Relaxed structures: Sc2Ni2Sn

Films of Sc2Ni2Sn with (100) faces were cut to different thicknesses. Each has the bulk's composition, and bare surfaces. The in-plane lattice was held at the bulk's, and all atoms relaxed.

The (100) surface of Sc2Ni2Sn (P4/mbm), 3.5 Å film, relaxed in LDA (SIESTA):
5
Lattice="6.9767 0 0 0 3.2556 0 0 0 15.3871" pbc="T T F"
Sc 4.506 1.628 6.596
Ni 2.472 0 7.01
Sn 0 0 7.694
Ni 4.504 0 8.377
Sc 2.471 1.628 8.791

The (100) surface of Sc2Ni2Sn (P4/mbm), 7.0 Å film, relaxed in LDA (SIESTA):
10
Lattice="6.9767 0 0 0 3.2556 0 0 0 18.891" pbc="T T F"
Sc 4.596 1.628 6.701
Ni 2.591 0 6.957
Sn 0.038 0 7.596
Ni 4.391 0 8.583
Sc 2.337 1.628 8.907
Sc 5.826 1.628 9.984
Ni 0.903 0 10.308
Sn 3.526 0 11.295
Ni 6.08 0 11.934
Sc 1.107 1.628 12.19
